Relaxed structures: VSn3S5Se3

In VSn3S5Se3, every V atom was replaced by Ta or W. Each began in the structure of VSn3S5Se3, and the atoms and the lattice relaxed within its symmetry.

VSn3S5Se3 (Pm), spin-polarized, relaxed in BEEF-vdW (VASP) (doubtful: it relaxed to a cell whose proportions differ from the given one's by over 8%):
{"group": "Pm", "cell": {"a": 6.441, "b": 3.704, "c": 13.025, "beta": 91.03}, "sites": [["S", "1a", 0.2326, 0, 0.1681], ["S", "1a", 0.7732, 0, 0.8239], ["S", "1a", 0.7863, 0, 0.3392], ["S", "1b", 0.2512, 0.5, 0.4149], ["S", "1b", 0.7899, 0.5, 0.5886], ["Se", "1a", 0.2131, 0, 0.6851], ["Se", "1b", 0.2253, 0.5, 0.8987], ["Se", "1b", 0.745, 0.5, 0.084], ["Sn", "1a", 0.0008, 0, 0.9991], ["Sn", "1a", 0.0322, 0, 0.5003], ["Sn", "1b", 0.0081, 0.5, 0.2522], ["V", "1b", 0.9424, 0.5, 0.7459]]}

VSn3S5Se3 (Pm), spin-polarized, relaxed in r2SCAN+rVV10 (our DFT code):
{"group": "Pm", "cell": {"a": 5.98, "b": 3.638, "c": 12.811, "beta": 90.01}, "sites": [["S", "1a", 0.2445, 0, 0.1685], ["S", "1a", 0.7599, 0, 0.339], ["S", "1a", 0.7649, 0, 0.8257], ["S", "1b", 0.2531, 0.5, 0.4149], ["S", "1b", 0.7713, 0.5, 0.5895], ["Se", "1a", 0.2391, 0, 0.6776], ["Se", "1b", 0.2516, 0.5, 0.9018], ["Se", "1b", 0.7324, 0.5, 0.0824], ["Sn", "1a", 0.0075, 0, 0.999], ["Sn", "1a", 0.0154, 0, 0.5013], ["Sn", "1b", 0.0001, 0.5, 0.2526], ["V", "1b", 0.9602, 0.5, 0.7478]]}

TaSn3S5Se3 (Pm), relaxed in BEEF-vdW (VASP) (doubtful: it relaxed to a cell whose proportions differ from the given one's by over 8%):
{"group": "Pm", "cell": {"a": 6.487, "b": 3.718, "c": 13.291, "beta": 90.97}, "sites": [["S", "1a", 0.2333, 0, 0.1698], ["S", "1a", 0.7593, 0, 0.8259], ["S", "1a", 0.7895, 0, 0.3367], ["S", "1b", 0.2524, 0.5, 0.4114], ["S", "1b", 0.7858, 0.5, 0.5869], ["Se", "1a", 0.2169, 0, 0.6824], ["Se", "1b", 0.2228, 0.5, 0.8993], ["Se", "1b", 0.7483, 0.5, 0.0868], ["Sn", "1a", 0.0055, 0, 0.0058], ["Sn", "1a", 0.0364, 0, 0.4962], ["Sn", "1b", 0.0085, 0.5, 0.2527], ["Ta", "1b", 0.9415, 0.5, 0.746]]}

WSn3S5Se3 (Pm), unstable to distortion according to a learned potential, relaxed in BEEF-vdW (VASP) (doubtful: it relaxed to a cell whose proportions differ from the given one's by over 8%):
{"group": "Pm", "cell": {"a": 6.434, "b": 3.685, "c": 13.371, "beta": 91.88}, "sites": [["S", "1a", 0.2339, 0, 0.169], ["S", "1a", 0.7693, 0, 0.8277], ["S", "1a", 0.7869, 0, 0.3328], ["S", "1b", 0.2563, 0.5, 0.41], ["S", "1b", 0.784, 0.5, 0.5939], ["Se", "1a", 0.2106, 0, 0.6877], ["Se", "1b", 0.2219, 0.5, 0.9021], ["Se", "1b", 0.7445, 0.5, 0.0836], ["Sn", "1a", 0.0027, 0, 0.0045], ["Sn", "1a", 0.0395, 0, 0.4935], ["Sn", "1b", 0.0068, 0.5, 0.2503], ["W", "1b", 0.9436, 0.5, 0.7449]]}

WSn3S5Se3 (Pm), unstable to distortion according to a learned potential, relaxed in r2SCAN+rVV10 (our DFT code):
{"group": "Pm", "cell": {"a": 5.98, "b": 3.623, "c": 13.103, "beta": 91.5}, "sites": [["S", "1a", 0.248, 0, 0.1699], ["S", "1a", 0.7582, 0, 0.8307], ["S", "1a", 0.7686, 0, 0.3347], ["S", "1b", 0.2663, 0.5, 0.4119], ["S", "1b", 0.7738, 0.5, 0.5896], ["Se", "1a", 0.2278, 0, 0.6831], ["Se", "1b", 0.2394, 0.5, 0.9014], ["Se", "1b", 0.7311, 0.5, 0.0839], ["Sn", "1a", 0.005, 0, 0.004], ["Sn", "1a", 0.0332, 0, 0.495], ["Sn", "1b", 0.0039, 0.5, 0.2509], ["W", "1b", 0.9446, 0.5, 0.745]]}

TaSn3S5Se3 (Pm), held on the lattice of VSn3S5Se3, relaxed in rVV10 (our DFT code):
{"group": "Pm", "cell": {"a": 5.884, "b": 3.713, "c": 13.155, "beta": 91.68}, "sites": [["S", "1a", 0.2614, 0, 0.1731], ["S", "1a", 0.7382, 0, 0.8265], ["S", "1a", 0.7589, 0, 0.3355], ["S", "1b", 0.2772, 0.5, 0.4133], ["S", "1b", 0.7555, 0.5, 0.586], ["Se", "1a", 0.2411, 0, 0.6814], ["Se", "1b", 0.2547, 0.5, 0.9003], ["Se", "1b", 0.7218, 0.5, 0.0837], ["Sn", "1a", 0.0121, 0, 0.0058], ["Sn", "1a", 0.0341, 0, 0.4957], ["Sn", "1b", 0.0057, 0.5, 0.2527], ["Ta", "1b", 0.9392, 0.5, 0.746]]}

TaSn3S5Se3 (Pm), held on the lattice of VSn3S5Se3, relaxed in BEEF-vdW (VASP) (doubtful: it relaxed to a cell whose proportions differ from the given one's by over 8%):
{"group": "Pm", "cell": {"a": 6.44, "b": 3.704, "c": 13.024, "beta": 90.99}, "sites": [["S", "1a", 0.2367, 0, 0.1696], ["S", "1a", 0.7551, 0, 0.8276], ["S", "1a", 0.7865, 0, 0.3366], ["S", "1b", 0.2569, 0.5, 0.4115], ["S", "1b", 0.7829, 0.5, 0.5852], ["Se", "1a", 0.2199, 0, 0.6827], ["Se", "1b", 0.2273, 0.5, 0.9005], ["Se", "1b", 0.7434, 0.5, 0.0866], ["Sn", "1a", 0.003, 0, 0.005], ["Sn", "1a", 0.037, 0, 0.4959], ["Sn", "1b", 0.0091, 0.5, 0.2522], ["Ta", "1b", 0.9423, 0.5, 0.7467]]}

TaSn3S5Se3 (Pm), held on the lattice of VSn3S5Se3, relaxed in r2SCAN+rVV10 (our DFT code):
{"group": "Pm", "cell": {"a": 5.981, "b": 3.637, "c": 12.81, "beta": 90.0}, "sites": [["S", "1a", 0.246, 0, 0.8302], ["S", "1a", 0.7508, 0, 0.1695], ["S", "1a", 0.7611, 0, 0.6622], ["S", "1b", 0.2611, 0.5, 0.5892], ["S", "1b", 0.7686, 0.5, 0.4132], ["Se", "1a", 0.2459, 0, 0.3251], ["Se", "1b", 0.2503, 0.5, 0.0969], ["Se", "1b", 0.7273, 0.5, 0.9136], ["Sn", "1a", 0.0034, 0, 0.9956], ["Sn", "1a", 0.0248, 0, 0.5039], ["Sn", "1b", 0.0002, 0.5, 0.7478], ["Ta", "1b", 0.9606, 0.5, 0.2527]]}
